Relaxed structures: MnRuP4

In MnRuP4, a fraction x of the P atoms was replaced by Bi. Every composition used one cell of 6 atoms with 4 of these sites, and the atoms and the lattice relaxed.

MnRuBiP3 (Pm), relaxed in PBEsol (VASP):
{"group": "Pm", "cell": {"a": 5.117, "b": 3.009, "c": 6.161, "beta": 94.0}, "sites": [["Bi", "1a", 0.1577, 0, 0.6445], ["Mn", "1a", 0.9892, 0, 0.0272], ["P", "1a", 0.8026, 0, 0.322], ["P", "1b", 0.3224, 0.5, 0.1305], ["P", "1b", 0.6788, 0.5, 0.8883], ["Ru", "1b", 0.5494, 0.5, 0.4875]]}

MnRuBi2P2 (Pm), spin-polarized, relaxed in PBEsol (VASP) (doubtful: it relaxed to a cell whose proportions differ from the given one's by over 8%):
{"group": "Pm", "cell": {"a": 5.548, "b": 3.093, "c": 6.355, "beta": 90.16}, "sites": [["Bi", "1a", 0.1644, 0, 0.638], ["Bi", "1b", 0.3223, 0.5, 0.1322], ["Mn", "1a", 0.942, 0, 0.0134], ["P", "1a", 0.8068, 0, 0.3461], ["P", "1b", 0.7061, 0.5, 0.8569], ["Ru", "1b", 0.5583, 0.5, 0.5133]]}

MnRuBi3P (Pm), spin-polarized, not the ground state, relaxed in PBEsol (VASP):
{"group": "Pm", "cell": {"a": 5.907, "b": 3.258, "c": 6.661, "beta": 92.57}, "sites": [["Bi", "1a", 0.1718, 0, 0.3694], ["Bi", "1b", 0.3025, 0.5, 0.8512], ["Bi", "1b", 0.699, 0.5, 0.149], ["Mn", "1a", 0.9813, 0, 0.9647], ["P", "1a", 0.7979, 0, 0.6446], ["Ru", "1b", 0.5476, 0.5, 0.521]]}
